Relaxed structures: LaRuSi

Biaxial strain was applied to LaRuSi in the (001) plane. Positive strain is tensile. The atoms and the rest of the lattice relaxed, so that the only stress is the imposed one.

LaRuSi (P4/nmm), relaxed in PBEsol (VASP):
{"group": "P4/nmm", "origin": 2, "cell": {"a": 4.21, "c": 7.029}, "sites": [["La", "2c", 0.25, 0.25, 0.3185], ["Ru", "2a", 0.25, 0.75, 0], ["Si", "2c", 0.25, 0.25, 0.8315]]}

LaRuSi (P4/nmm), relaxed in PBE (CP2K):
{"group": "P4/nmm", "origin": 2, "cell": {"a": 4.26, "c": 7.222}, "sites": [["La", "2c", 0.25, 0.25, 0.3171], ["Ru", "2a", 0.25, 0.75, 0], ["Si", "2c", 0.25, 0.25, 0.8353]]}

LaRuSi (P4/nmm), -1.5% biaxial strain in the (001) plane, relaxed in PBEsol (VASP):
{"group": "P4/nmm", "origin": 2, "cell": {"a": 4.147, "c": 7.119}, "sites": [["La", "2c", 0.25, 0.25, 0.3202], ["Ru", "2a", 0.25, 0.75, 0], ["Si", "2c", 0.25, 0.25, 0.8313]]}

LaRuSi (P4/nmm), -3% biaxial strain in the (001) plane, relaxed in PBEsol (VASP):
{"group": "P4/nmm", "origin": 2, "cell": {"a": 4.083, "c": 7.234}, "sites": [["La", "2c", 0.25, 0.25, 0.3223], ["Ru", "2a", 0.25, 0.75, 0], ["Si", "2c", 0.25, 0.25, 0.8302]]}

LaRuSi (P4/nmm), -4.5% biaxial strain in the (001) plane, relaxed in PBEsol (VASP):
{"group": "P4/nmm", "origin": 2, "cell": {"a": 4.02, "c": 7.385}, "sites": [["La", "2c", 0.25, 0.25, 0.3251], ["Ru", "2a", 0.25, 0.75, 0], ["Si", "2c", 0.25, 0.25, 0.8282]]}

LaRuSi (P4/nmm), -4.5% biaxial strain in the (001) plane, relaxed in r2SCAN (VASP):
{"group": "P4/nmm", "origin": 2, "cell": {"a": 4.058, "c": 7.61}, "sites": [["La", "2c", 0.25, 0.25, 0.3156], ["Ru", "2a", 0.25, 0.75, 0], ["Si", "2c", 0.25, 0.25, 0.8382]]}

LaRuSi (P4/nmm), -4.5% biaxial strain in the (001) plane, relaxed in PBE (CP2K):
{"group": "P4/nmm", "origin": 2, "cell": {"a": 4.068, "c": 7.681}, "sites": [["La", "2c", 0.25, 0.25, 0.32], ["Ru", "2a", 0.25, 0.75, 0], ["Si", "2c", 0.25, 0.25, 0.835]]}

LaRuSi (P4/nmm), -4.5% biaxial strain in the (001) plane, other dimensions held, relaxed in PBEsol (VASP):
{"group": "P4/nmm", "origin": 2, "cell": {"a": 4.02, "c": 7.029}, "sites": [["La", "2c", 0.25, 0.25, 0.333], ["Ru", "2a", 0.25, 0.75, 0], ["Si", "2c", 0.25, 0.25, 0.8214]]}
